Monoclinic TiHfZrTaSe8 from first principles

TiHfZrTaSe8 was modelled from TiHf2TaSe8 (P2/m; itself made from HfSe2 by substitution) by replacing 50% of the Hf by Zr in an ordered pattern.

How was it computed?
The geometry is from r2SCAN+D3(BJ) (our DFT code, 500 eV cutoff) under symmetry constraints. Values from the hybrid HSE06+D3(BJ) (our DFT code) and rVV10 (our DFT code) follow a separate relaxation.

Computing times, on virtual CPUs of a shared AMD EPYC server
Method | k-points | One run
r2SCAN+D3(BJ) (our DFT code) | 5×9×3 | 2.6 min on 1 CPU
rVV10 (our DFT code) | 5×9×3 | 1.7 min on 1 CPU
r2SCAN+D3(BJ)+SOC (our DFT code) | 5×9×3 | 97 s on 8 CPUs
HSE06+D3(BJ) (our DFT code) | 5×9×3 | 86 s on 8 CPUs
One run is the wall time to compute the 12-atom cell from scratch, at fixed geometry with those k-points, plus any analysis of its bands, orbitals and charges, which differs between methods.

HSE06+D3(BJ) (our DFT code): In tests on layered crystals, this functional made a layer's own lattice about 1% too small, and put the layers about 3% too close. HSE06+D3(BJ) tends to make a metal's bands too wide and its moments too large, so a GGA is often nearer to measurement. The density of states is a broadened average over interpolated bands, and can be 20% or more from the value at the Fermi level itself.

Where are the atoms?
{"space_group": "P2/m (No. 10)", "abc_angstrom": [6.316, 3.645, 12.324], "angles": [90, 90.05, 90], "sites": [["Ti", "1c", 0, 0, 0.5], ["Se", "2n", 0.1694, 0.5, 0.1314], ["Se", "2m", 0.3326, 0, 0.3751], ["Se", "2n", 0.1659, 0.5, 0.6224], ["Se", "2m", 0.6646, 0, 0.1308], ["Zr", "1a", 0, 0, 0], ["Hf", "1e", 0.5, 0.5, 0], ["Ta", "1h", 0.5, 0.5, 0.5]]}

What does the calculation predict?
Method | Formation energy (eV/atom) | Volume per atom (Å³) | Bulk modulus (GPa) | Density of states within 0.4 eV of E_F (states/eV per atom)
r2SCAN+D3(BJ) | −1.313 | 23.64 | 37 | 0.35
HSE06+D3(BJ) | −1.283 | 21.87 | n/a | 0.25
rVV10 | −1.080 | 24.30 | 38 | 0.40

It has no band gap in r2SCAN+D3(BJ), and the states at the Fermi level are mainly Ti d and Ta d. It has none in HSE06+D3(BJ) either. VdW-DF2 in the program VASP disagrees on the volume per atom, giving 26.75 Å³.

What is known of its stability?
At 0 K, rVV10 finds no imaginary vibration at the zone centre.